Monoclinic HfTiSe3Te from first principles

The starting structure is that of HfSe2 (P-3m1), with 1/4 of the Se replaced by Te and 1/2 of the Hf replaced by Ti in one ordered arrangement.

How was it computed?
The geometry is from r2SCAN+rVV10 (VASP, 450 eV cutoff) under symmetry constraints. Values from rev-vdW-DF2 (VASP) follow a separate relaxation.

Computing times, on virtual CPUs of a shared Intel Xeon server
Method | k-points | One run
r2SCAN+rVV10 (VASP) | 10×7×10 | 3.8 min on 8 CPUs
rev-vdW-DF2 (VASP) | 10×7×10 | 2.5 min on 6 CPUs
r2SCAN-L (VASP) | 10×7×10 | 4.6 min on 2 CPUs
HSE06 (VASP) | 10×6×10 | 47 min on 16 CPUs
One run is the wall time to compute the 6-atom cell from scratch, at fixed geometry with those k-points, plus any analysis of its bands, orbitals and charges, which differs between methods. HSE06 (VASP) takes its exact exchange from every second k-point along each axis.

The density of states is a broadened average over interpolated bands, and can be 20% or more from the value at the Fermi level itself.

Where are the atoms?
The crystal is monoclinic, Cm (No. 8), with a = 14.156 Å, b = 3.704 Å, c = 6.437 Å, β = 116.6°. Its sites are Ti 2a (0.4956, 0, 0.502); Se 2a (0.8783, 0, 0.535), 2a (0.6175, 0, 0.943), 2a (0.3768, 0, 0.058); Te 2a (0.1379, 0, 0.475); Hf 2a (0.9938, 0, 0.988).

What does the calculation predict?
Method | Formation energy (eV/atom) | Volume per atom (Å³) | Density of states at E_F (states/eV per atom)
r2SCAN+rVV10 | −1.294 | 25.16 | 0.20
rev-vdW-DF2 | −1.123 | 24.52 | 0.27

It has no band gap in r2SCAN+rVV10.